Relaxed structures: Sn2SeTe

Superlattices of Sn2SeTe and Pb2SeTe were built with (10-10) interfaces. Each has n planes of Sn and then n of Pb, and n was varied. Indices refer to the conventional cell of the ordered crystal (R-3m). Each stands free: its atoms and lattice relaxed, so the two kinds of layer share one in-plane lattice. The two pure crystals are given unstrained, in the same structure.

SnPbSeTe (P2/m), 1 + 1 superlattice, relaxed in PBEsol (VASP):
{"group": "P2/m", "cell": {"a": 7.586, "b": 4.382, "c": 7.59, "beta": 109.46}, "sites": [["Pb", "2m", 0.232, 0, 0.7442], ["Se", "1a", 0, 0, 0], ["Se", "1f", 0, 0.5, 0.5], ["Sn", "2n", 0.2342, 0.5, 0.2443], ["Te", "1e", 0.5, 0.5, 0], ["Te", "1g", 0.5, 0, 0.5]]}

SnPbSeTe (P21/m), 2 + 2 superlattice, relaxed in PBEsol (VASP):
{"group": "P2_1/m", "cell": {"a": 8.738, "b": 4.372, "c": 12.423, "beta": 90.07}, "sites": [["Pb", "2e", 0.3642, 0.75, 0.1306], ["Pb", "2e", 0.3861, 0.75, 0.6193], ["Se", "2e", 0.1192, 0.25, 0.1273], ["Se", "2e", 0.3678, 0.75, 0.3737], ["Sn", "2e", 0.1117, 0.25, 0.8784], ["Sn", "2e", 0.1352, 0.25, 0.3681], ["Te", "2e", 0.1193, 0.25, 0.6259], ["Te", "2e", 0.3681, 0.75, 0.8737]]}
